Computed properties of TaNb2TiCo8 (P3m1)

TaNb2TiCo8 was built from TaNb2MoCo8 (P3m1; itself made from NbCo2 by substitution) by replacing Mo by Ti.

Method
Structure relaxed by PBE in the program GPAW. Relaxed separately: the machine-learned potential SevenNet-0 and PBEsol (VASP).

Computing times, on virtual CPUs of a shared server
Method | k-points | One run
PBE (GPAW) | 8×8×4 | 10 min on 8 CPUs
PBEsol (VASP) | 8×8×4 | not given
r2SCAN+rVV10 (VASP) | 8×8×4 | not given
SevenNet-0 | n/a | under 1 s on 1 CPU
One run is the wall time to compute the 12-atom cell from scratch, at fixed geometry with those k-points, plus any analysis of its bands, orbitals and charges, which differs between methods.

The density of states is a broadened average over interpolated bands, and can be 20% or more from the value at the Fermi level itself. The spins were started parallel, and another order may lie lower.

Structure
The crystal is trigonal (P3m1). Its primitive cell in POSCAR format:
TaNb2TiCo8
1.0
4.7632 0 0
-2.3816 4.125 0
0 0 7.7155
Co Nb Ti Ta
8 2 1 1
Direct
0 0 0.4985
0 0 0.9983
0.831 0.169 0.2502
0.831 0.6621 0.2502
0.3379 0.169 0.2502
0.1694 0.8306 0.7493
0.1694 0.3389 0.7493
0.6611 0.8306 0.7493
0.6667 0.3333 0.5622
0.3333 0.6667 0.0693
0.3333 0.6667 0.4386
0.6667 0.3333 0.9347

Properties
Property | PBE | SevenNet-0 | PBEsol
Formation energy (eV/atom) | −0.216 | −0.238 | n/a
Spin moment per atom (μB) | 0.34 | n/a | 0.25
Volume per atom (Å³) | 12.63 | 12.66 | n/a
Bulk modulus (GPa) | n/a | 212 | n/a
Density of states within 0.4 eV of E_F (states/eV per atom) | 1.48 | n/a | 1.44

It has no band gap in PBE, and the states at the Fermi level are mainly Co d.

Stability
At 0 K, SevenNet-0 finds no imaginary vibration in a supercell of 48 atoms.